Relaxed structures: Be2TaVB2

One point defect at a time was put into Be2TaVB2: Ta-on-Be antisite; B vacancy. The perfect cell has 24 atoms. Its lattice was held, and the atoms relaxed.

A neutral Ta-on-Be antisite in Be2TaVB2 (P-6m2), 24-atom cell, relaxed in PBEsol (GPAW):
{"group": "P3m1", "cell": {"a": 6.422, "c": 6.16}, "sites": [["B", "1a", 0, 0, 0.2621], ["B", "1a", 0, 0, 0.7489], ["B", "3d", 0.0179, 0.5089, 0.7325], ["B", "3d", 0.5018, 0.0037, 0.2256], ["Be", "1c", "2/3", "1/3", 0.2417], ["Be", "3d", 0.1654, 0.3307, 0.7595], ["Be", "3d", 0.1699, 0.3398, 0.2391], ["Ta", "1b", "1/3", "2/3", 0.4958], ["Ta", "1c", "2/3", "1/3", 0.8647], ["Ta", "3d", 0.3369, 0.1685, 0.4954], ["V", "1b", "1/3", "2/3", 0.9942], ["V", "3d", 0.2764, 0.1382, 0.012]]}

A neutral B vacancy in Be2TaVB2 (P-6m2), 24-atom cell, relaxed in PBEsol (GPAW):
{"group": "P3m1", "cell": {"a": 6.422, "c": 6.16}, "sites": [["B", "1b", "1/3", "2/3", 0.2373], ["B", "3d", 0.3328, 0.1664, 0.2398], ["B", "3d", 0.3345, 0.1672, 0.7615], ["Be", "1a", 0, 0, 0.2382], ["Be", "1a", 0, 0, 0.7627], ["Be", "3d", 0.0001, 0.5001, 0.2269], ["Be", "3d", 0.0156, 0.5078, 0.7718], ["Ta", "1c", "2/3", "1/3", 0.5032], ["Ta", "3d", 0.164, 0.328, 0.4959], ["V", "1c", "2/3", "1/3", 0.9953], ["V", "3d", 0.1582, 0.3164, 0.0047]]}
